Computed properties of TlGaSeTe (P63mc)

This crystal was built from InGaSeTe (P63mc; itself made from GaSe by substitution) by replacing In by Tl.

Method
r2SCAN+D3(BJ): meta-GGA DFT (VASP), gave the structure
PBE+D3(BJ): plane-wave DFT (GPAW), relaxed for itself

Computing times, on virtual CPUs of a shared server
Method | k-points | One run
r2SCAN+D3(BJ) (VASP) | 10×10×2 | not given
r2SCAN+D3(BJ) (GPAW) | 10×10×2 | 2.3 min on 6 CPUs
PBE+D3(BJ) (GPAW) | 10×10×2 | 2 min on 2 CPUs
r2SCAN+rVV10 (VASP) | 10×10×2 | not given
One run is the wall time to compute the 8-atom cell from scratch, at fixed geometry with those k-points, plus any analysis of its bands, orbitals and charges, which differs between methods.

The density of states is a broadened average over interpolated bands, and can be 20% or more from the value at the Fermi level itself. The orbitals' densities at the program's own Fermi level add up to more than the r2SCAN+D3(BJ) density of states. Two such values in three are over 10% too low, and some by half.

Properties
Property | r2SCAN+D3(BJ) | PBE+D3(BJ)
Formation energy (eV/atom) | −0.289 | −0.205
Volume per atom (Å³) | 30.39 | 29.86
Density of states at E_F (states/eV per atom) | 0.05 | 0.11

It has no band gap in r2SCAN+D3(BJ).

Structure
The crystal is hexagonal (P63mc). Its primitive cell in POSCAR format:
TlGaSeTe
1.0
4.0588 0 0
-2.0294 3.5151 0
0 0 17.0413
Ga Se Tl Te
2 2 2 2
Direct
0.3333 0.6667 0.1645
0.6667 0.3333 0.6645
0.3333 0.6667 0.6051
0.6667 0.3333 0.1051
0.6667 0.3333 0.8179
0.3333 0.6667 0.3179
0.6667 0.3333 0.4124
0.3333 0.6667 0.9124